Relaxed structures: NiAsS

In NiAsS, every Ni atom was replaced by Co or Pd. Each began in the structure of NiAsS, and the atoms and the lattice relaxed within its symmetry.

NiAsS (P213), relaxed in PBEsol (VASP):
{"group": "P2_13", "cell": {"a": 5.611}, "sites": [["As", "4a", 0.1224, 0.1224, 0.1224], ["Ni", "4a", 0.008, 0.508, 0.992], ["S", "4a", 0.1171, 0.3829, 0.6171]]}

NiAsS (P213), relaxed in LDA (GPAW):
{"group": "P2_13", "cell": {"a": 5.564}, "sites": [["As", "4a", 0.1232, 0.1232, 0.1232], ["Ni", "4a", 0.0083, 0.5083, 0.9917], ["S", "4a", 0.1177, 0.3823, 0.6177]]}

CoAsS (P213), relaxed in PBEsol (VASP):
{"group": "P2_13", "cell": {"a": 5.498}, "sites": [["As", "4a", 0.1226, 0.1226, 0.1226], ["Co", "4a", 0.009, 0.509, 0.991], ["S", "4a", 0.1199, 0.3801, 0.6199]]}

PdAsS (P213), relaxed in PBEsol (VASP):
{"group": "P2_13", "cell": {"a": 5.926}, "sites": [["As", "4a", 0.1154, 0.1154, 0.1154], ["Pd", "4a", 0.0027, 0.5027, 0.9973], ["S", "4a", 0.1082, 0.3918, 0.6082]]}

PdAsS (P213), relaxed in LDA (GPAW):
{"group": "P2_13", "cell": {"a": 5.882}, "sites": [["As", "4a", 0.1161, 0.1161, 0.1161], ["Pd", "4a", 0.003, 0.503, 0.997], ["S", "4a", 0.1085, 0.3915, 0.6085]]}

PdAsS (P213), held on the lattice of NiAsS, relaxed in PBEsol (VASP):
{"group": "P2_13", "cell": {"a": 5.611}, "sites": [["As", "4a", 0.1212, 0.1212, 0.1212], ["Pd", "4a", 0.0073, 0.5072, 0.9928], ["S", "4a", 0.1088, 0.3912, 0.6088]]}

PdAsS (P213), held on the lattice of NiAsS, relaxed in LDA (GPAW):
{"group": "P2_13", "cell": {"a": 5.563}, "sites": [["As", "4a", 0.1217, 0.1217, 0.1217], ["Pd", "4a", 0.0074, 0.5074, 0.9926], ["S", "4a", 0.1091, 0.3909, 0.6091]]}
